Relaxed structures: In3GaN4

In In3GaN4, every In atom was replaced by Al, Sc or Sb. Each began in the structure of In3GaN4, and the atoms and the lattice relaxed within its symmetry.

Al3GaN4 (P3m1), relaxed in LDA (CP2K):
{"group": "P3m1", "cell": {"a": 3.102, "c": 10.013}, "sites": [["Al", "1a", 0, 0, 0.2499], ["Al", "1b", "1/3", "2/3", 0.0036], ["Al", "1b", "1/3", "2/3", 0.4958], ["Ga", "1a", 0, 0, 0.7508], ["N", "1a", 0, 0, 0.4377], ["N", "1a", 0, 0, 0.9461], ["N", "1b", "1/3", "2/3", 0.1915], ["N", "1b", "1/3", "2/3", 0.6838]]}

Sc3GaN4 (P-6m2), relaxed in r2SCAN (VASP):
{"group": "P-6m2", "cell": {"a": 3.655, "c": 8.922}, "sites": [["Ga", "1b", 0, 0, 0.5], ["N", "1c", "1/3", "2/3", 0], ["N", "1d", "1/3", "2/3", 0.5], ["N", "2g", 0, 0, 0.2535], ["Sc", "1a", 0, 0, 0], ["Sc", "2h", "1/3", "2/3", 0.256]]}

Sc3GaN4 (P-6m2), relaxed in LDA (CP2K):
{"group": "P-6m2", "cell": {"a": 3.6, "c": 8.8}, "sites": [["Ga", "1b", 0, 0, 0.5], ["N", "1c", "1/3", "2/3", 0], ["N", "1d", "1/3", "2/3", 0.5], ["N", "2g", 0, 0, 0.2509], ["Sc", "1a", 0, 0, 0], ["Sc", "2h", "1/3", "2/3", 0.2547]]}

Sb3GaN4 (P3m1), unstable to distortion according to a learned potential, relaxed in PBEsol (VASP):
{"group": "P3m1", "cell": {"a": 3.234, "c": 15.903}, "sites": [["Ga", "1a", 0, 0, 0.7595], ["N", "1a", 0, 0, 0.4545], ["N", "1a", 0, 0, 0.8972], ["N", "1b", "1/3", "2/3", 0.1765], ["N", "1b", "1/3", "2/3", 0.7446], ["Sb", "1a", 0, 0, 0.242], ["Sb", "1b", "1/3", "2/3", 0.5203], ["Sb", "1b", "1/3", "2/3", 0.9645]]}

Sb3GaN4 (P3m1), unstable to distortion according to a learned potential, relaxed in LDA (CP2K) (doubtful: it relaxed to a cell whose proportions differ from the given one's by over 8%):
{"group": "P3m1", "cell": {"a": 3.242, "c": 15.389}, "sites": [["Ga", "1a", 0, 0, 0.7594], ["N", "1a", 0, 0, 0.4518], ["N", "1a", 0, 0, 0.8979], ["N", "1b", "1/3", "2/3", 0.1753], ["N", "1b", "1/3", "2/3", 0.7425], ["Sb", "1a", 0, 0, 0.2436], ["Sb", "1b", "1/3", "2/3", 0.5204], ["Sb", "1b", "1/3", "2/3", 0.9682]]}

Sb3GaN4 (P3m1), held on the lattice of In3GaN4, relaxed in r2SCAN (VASP):
{"group": "P3m1", "cell": {"a": 3.459, "c": 11.26}, "sites": [["Ga", "1a", 0, 0, 0.7447], ["N", "1a", 0, 0, 0.4323], ["N", "1a", 0, 0, 0.9342], ["N", "1b", "1/3", "2/3", 0.1415], ["N", "1b", "1/3", "2/3", 0.7754], ["Sb", "1a", 0, 0, 0.2419], ["Sb", "1b", "1/3", "2/3", 0.5251], ["Sb", "1b", "1/3", "2/3", 0.9642]]}

Sb3GaN4 (P3m1), held on the lattice of In3GaN4, relaxed in PBEsol (VASP):
{"group": "P3m1", "cell": {"a": 3.448, "c": 11.238}, "sites": [["Ga", "1a", 0, 0, 0.7447], ["N", "1a", 0, 0, 0.432], ["N", "1a", 0, 0, 0.9324], ["N", "1b", "1/3", "2/3", 0.1453], ["N", "1b", "1/3", "2/3", 0.7717], ["Sb", "1a", 0, 0, 0.2421], ["Sb", "1b", "1/3", "2/3", 0.5255], ["Sb", "1b", "1/3", "2/3", 0.9655]]}

Sb3GaN4 (P3m1), held on the lattice of In3GaN4, relaxed in LDA (CP2K):
{"group": "P3m1", "cell": {"a": 3.428, "c": 11.204}, "sites": [["Ga", "1a", 0, 0, 0.7451], ["N", "1a", 0, 0, 0.4337], ["N", "1a", 0, 0, 0.9296], ["N", "1b", "1/3", "2/3", 0.143], ["N", "1b", "1/3", "2/3", 0.7711], ["Sb", "1a", 0, 0, 0.244], ["Sb", "1b", "1/3", "2/3", 0.5271], ["Sb", "1b", "1/3", "2/3", 0.9657]]}
